Relaxed structures: K2Hg2BiSb

In K2Hg2BiSb, one Hg atom in 8 (next to 3 Sb) was replaced by Ag, Cd or In. All runs used one cell of 24 atoms, in which the atoms and the lattice relaxed.

Ag substituting for Hg (next to 3 Sb) in K2Hg2BiSb (P-6m2), 1 in 8, spin-polarized, relaxed in PBEsol (VASP):
{"group": "P-6m2", "cell": {"a": 9.7, "c": 10.325}, "sites": [["Ag", "1b", 0, 0, 0.5], ["Bi", "1a", 0, 0, 0], ["Bi", "3j", 0.5, 0.0001, 0], ["Hg", "1e", "2/3", "1/3", 0], ["Hg", "3j", 0.1667, 0.3334, 0], ["Hg", "3k", 0.005, 0.5025, 0.5], ["K", "2h", "1/3", "2/3", 0.259], ["K", "6n", 0.3299, 0.165, 0.258], ["Sb", "1f", "2/3", "1/3", 0.5], ["Sb", "3k", 0.1626, 0.3252, 0.5]]}

Cd substituting for Hg (next to 3 Sb) in K2Hg2BiSb (P-6m2), 1 in 8, relaxed in PBEsol (VASP):
{"group": "P-6m2", "cell": {"a": 9.763, "c": 10.209}, "sites": [["Bi", "1a", 0, 0, 0], ["Bi", "3j", 0.0002, 0.5001, 0], ["Cd", "1b", 0, 0, 0.5], ["Hg", "1e", "2/3", "1/3", 0], ["Hg", "3j", 0.1666, 0.3332, 0], ["Hg", "3k", 0.0005, 0.5003, 0.5], ["K", "2h", "1/3", "2/3", 0.259], ["K", "6n", 0.3361, 0.1681, 0.2565], ["Sb", "1f", "2/3", "1/3", 0.5], ["Sb", "3k", 0.1662, 0.3324, 0.5]]}

In substituting for Hg (next to 3 Sb) in K2Hg2BiSb (P-6m2), 1 in 8, spin-polarized, relaxed in PBEsol (VASP) (doubtful):
{"group": "P-6m2", "cell": {"a": 9.83, "c": 10.099}, "sites": [["Bi", "1a", 0, 0, 0], ["Bi", "3j", 0.0005, 0.5002, 0], ["Hg", "1e", "2/3", "1/3", 0], ["Hg", "3j", 0.1665, 0.333, 0], ["Hg", "3k", 0.5012, 0.0024, 0.5], ["In", "1b", 0, 0, 0.5], ["K", "2h", "1/3", "2/3", 0.2513], ["K", "6n", 0.339, 0.1695, 0.248], ["Sb", "1f", "2/3", "1/3", 0.5], ["Sb", "3k", 0.1667, 0.3335, 0.5]]}
